Relaxed structures: CdZnAl4O8

One point defect at a time was put into CdZnAl4O8: O vacancy (next to 3 Al and 1 Zn); Al vacancy. The perfect cell has 28 atoms. Its lattice was held, and the atoms relaxed.

A neutral O vacancy (next to 3 Al and 1 Zn) in CdZnAl4O8 (F-43m), 28-atom cell, relaxed in r2SCAN (VASP):
27
Lattice="0 -4.1219 -4.1219 0 -4.1219 4.1219 -8.2438 0 0" pbc="T T T"
Zn -3.91 -3.846 -3.846
O -7.381 -3.284 -3.284
Al -0.988 -3.153 -3.153
O -5.278 -5.255 -2.959
Cd -6.154 -2.09 -2.09
Cd -2.056 -6.123 -2.001
O -7.118 -5.287 -1.165
O -1.206 -3.032 -1.23
O -2.977 -1.213 -1.213
O -5.278 -7.081 -1.133
Al -1.037 -1.069 -1.069
Al -5.174 -5.144 -1.022
Al -3.131 -3.077 -0.952
O -7.391 -0.905 -0.905
O -3.283 -4.955 -0.833
O -5.001 -3.248 -0.829
Zn -0.008 -4.143 -0.021
O -0.858 -0.916 0.815
O -5.001 -4.95 0.874
O -3.246 -3.22 0.902
Al -3.131 -5.074 1.045
Al -7.198 -1.05 0.992
O -1.206 -5.352 1.09
Al -5.15 -3.063 1.059
O -7.102 -2.986 1.136
Al -7.198 -3.13 3.072
O -0.858 -3.307 3.206

A neutral O vacancy (next to 3 Al and 1 Zn) in CdZnAl4O8 (F-43m), 28-atom cell, relaxed in PBEsol (VASP):
27
Lattice="0 -4.1278 -4.1278 0 -4.1278 4.1278 -8.2557 0 0" pbc="T T T"
Zn -3.913 -3.854 -3.854
O -7.39 -3.285 -3.285
Al -0.994 -3.155 -3.155
O -5.281 -5.26 -2.966
Cd -6.165 -2.093 -2.093
Cd -2.061 -6.137 -2.009
O -7.13 -5.293 -1.165
O -1.205 -3.036 -1.227
O -2.983 -1.209 -1.209
O -5.281 -7.094 -1.132
Al -1.04 -1.07 -1.07
Al -5.181 -5.154 -1.026
Al -3.134 -3.081 -0.959
O -7.4 -0.907 -0.907
O -3.283 -4.967 -0.839
O -5.01 -3.252 -0.835
Zn -0.011 -4.15 -0.022
O -0.863 -0.918 0.821
O -5.01 -4.963 0.876
O -3.25 -3.224 0.903
Al -3.134 -5.087 1.047
Al -7.207 -1.051 0.996
O -1.205 -5.355 1.092
Al -5.158 -3.067 1.061
O -7.115 -2.993 1.134
Al -7.207 -3.132 3.077
O -0.863 -3.307 3.21

A neutral Al vacancy in CdZnAl4O8 (F-43m), 28-atom cell, spin-polarized, relaxed in r2SCAN (VASP):
27
Lattice="0 -4.1219 -4.1219 0 -4.1219 4.1219 -8.2438 0 0" pbc="T T T"
O -7.347 -3.29 -3.236
Al -1.013 -3.149 -3.034
O -2.898 -3.197 -2.919
O -7.109 -5.299 -1.134
Al -5.193 -5.093 -1.095
O -3.353 -4.873 -1.1
Al -3.116 -3.037 -1.085
O -1.133 -3.023 -1.098
Al -1.013 -1.088 -0.973
O -5.062 -3.176 -0.946
O -2.898 -1.203 -0.925
O -7.347 -0.886 -0.832
Zn -0.038 -4.16 0.038
O -5.052 -4.844 0.722
O -3.353 -3.022 0.751
O -0.828 -0.935 0.935
Al -5.193 -3.027 0.971
Al -7.228 -1.051 1.051
O -5.335 -1.123 1.123
O -7.109 -2.988 1.177
O -0.908 -5.388 1.266
Cd -6.147 -6.062 1.94
Cd -2.074 -2.149 2.149
O -5.264 -2.951 2.951
Al -7.206 -3.115 3.115
O -0.848 -3.308 3.308
Zn -4.128 -4.098 4.098

A neutral Al vacancy in CdZnAl4O8 (F-43m), 28-atom cell, spin-polarized, relaxed in PBEsol (VASP):
27
Lattice="0 -4.1278 -4.1278 0 -4.1278 4.1278 -8.2557 0 0" pbc="T T T"
O -7.356 -3.291 -3.243
Al -1.019 -3.137 -3.044
O -2.907 -3.196 -2.926
O -7.121 -5.302 -1.139
Al -5.192 -5.112 -1.088
O -3.354 -4.888 -1.101
Al -3.109 -3.052 -1.076
O -1.13 -3.028 -1.1
Al -1.019 -1.084 -0.991
O -5.066 -3.187 -0.941
O -2.907 -1.202 -0.932
O -7.356 -0.885 -0.837
Zn -0.035 -4.17 0.042
O -5.086 -4.863 0.735
O -3.354 -3.027 0.76
O -0.837 -0.929 0.929
Al -5.192 -3.04 0.985
Al -7.239 -1.053 1.053
O -5.338 -1.123 1.123
O -7.121 -2.989 1.175
O -0.909 -5.389 1.261
Cd -6.158 -6.084 1.957
Cd -2.082 -2.143 2.143
O -5.27 -2.961 2.961
Al -7.214 -3.114 3.114
O -0.851 -3.301 3.301
Zn -4.13 -4.107 4.107
